Relaxed structures: NaAsF6

Films of NaAsF6 with (001) faces were cut to different thicknesses. Each has the bulk's composition, and bare surfaces. Indices refer to the conventional cell of the ordered crystal (Fm-3m). The in-plane lattice was held at the bulk's, and all atoms relaxed.

The (001) surface of NaAsF6 (Fm-3m), 4.0 Å film, relaxed in PBEsol (GPAW):
8
Lattice="5.7336 0 0 0 5.7336 0 0 0 16.5131" pbc="T T F"
F 2.867 2.867 6.519
Na 0 0 8.257
F 1.609 1.609 8.257
F 4.125 1.609 8.257
As 2.867 2.867 8.257
F 1.609 4.125 8.257
F 4.125 4.125 8.257
F 2.867 2.867 9.994

The (001) surface of NaAsF6 (Fm-3m), 8.1 Å film, relaxed in PBEsol (GPAW):
16
Lattice="5.7336 0 0 0 5.7336 0 0 0 20.5582" pbc="T T F"
F 2.867 2.867 6.362
F 1.616 1.616 8.128
F 4.118 1.616 8.128
As 2.867 2.867 8.091
F 1.616 4.118 8.128
F 4.118 4.118 8.128
Na 0 0 8.425
F 2.867 2.867 9.864
F 0 0 10.694
Na 2.867 2.867 12.133
F 1.251 1.251 12.43
F 4.482 1.251 12.43
F 1.251 4.482 12.43
F 4.482 4.482 12.43
As 0 0 12.467
F 0 0 14.197

The (001) surface of NaAsF6 (Fm-3m), 12.1 Å film, relaxed in PBEsol (GPAW):
24
Lattice="5.7336 0 0 0 5.7336 0 0 0 24.6034" pbc="T T F"
F 2.867 2.867 6.414
As 2.867 2.867 8.148
F 1.616 1.616 8.172
F 4.118 1.616 8.172
F 1.616 4.118 8.172
F 4.118 4.118 8.172
Na 0 0 8.29
F 2.867 2.867 9.916
F 0 0 10.543
As 0 0 12.302
F 1.244 1.244 12.302
F 4.489 1.244 12.302
Na 2.867 2.867 12.302
F 1.244 4.489 12.302
F 4.489 4.489 12.302
F 0 0 14.06
F 2.867 2.867 14.688
Na 0 0 16.314
F 1.616 1.616 16.431
F 4.118 1.616 16.431
F 1.616 4.118 16.431
F 4.118 4.118 16.431
As 2.867 2.867 16.456
F 2.867 2.867 18.19
